Crystal record: Y2Zr2Zn3Cd (I4mm)

Y2Zr2Zn3Cd was derived from YZrZn2 (P4/mmm) by replacing 25% of the Zn by Cd in an ordered pattern.

Method
Structure relaxed by r2SCAN in a DFT program. Relaxed separately: PBEsol and the machine-learned potential PET-MAD-S 1.6.

Computing times, on virtual CPUs of a shared AMD EPYC server
Method | k-points | One run
r2SCAN | 8×8×8 | 86 s on 1 CPU
PBEsol | 8×8×8 | 51 s on 1 CPU
PET-MAD-S 1.6 | n/a | under 1 s on 1 CPU
One run is the wall time to compute the 8-atom cell from scratch, at fixed geometry with those k-points, plus any analysis of its bands, orbitals and charges, which differs between methods.

The density of states is a broadened average over interpolated bands, and can be 20% or more from the value at the Fermi level itself.

Structure
data_Y2Zr2Zn3Cd
_symmetry_space_group_name_H-M 'I4mm'
_symmetry_Int_Tables_number 107
_cell_length_a 4.91
_cell_length_b 4.91
_cell_length_c 14.052
_cell_angle_alpha 90
_cell_angle_beta 90
_cell_angle_gamma 90
loop_
_atom_site_label
_atom_site_fract_x
_atom_site_fract_y
_atom_site_fract_z
Cd1 0 0 0.1336
Zn1 0 0 0.6384
Zn2 0 0 0.3636
Zn3 0 0 0.8629
Y1 0 0.5 0.4961
Zr1 0 0.5 0.2546

Properties
Property | r2SCAN | PBEsol | PET-MAD-S 1.6
Formation energy (eV/atom) | −0.289 | −0.263 | −0.281
Volume per atom (Å³) | 21.18 | 20.50 | 21.29
Bulk modulus (GPa) | n/a | 86 | 74
Density of states within 0.4 eV of E_F (states/eV per atom) | 0.72 | 0.81 | n/a
Shear modulus (GPa) | n/a | 34 | 22
Debye temperature from elasticity (K) | n/a | 272 | 225

It has no band gap in r2SCAN, and the states at the Fermi level are mainly Zr d and Y d.

Stability
At 0 K, r2SCAN finds no imaginary vibration at the zone centre. Its r2SCAN energy of mixing from YZrZn2 and YZrCd2 in the P4/mmm structure is +16 meV/atom.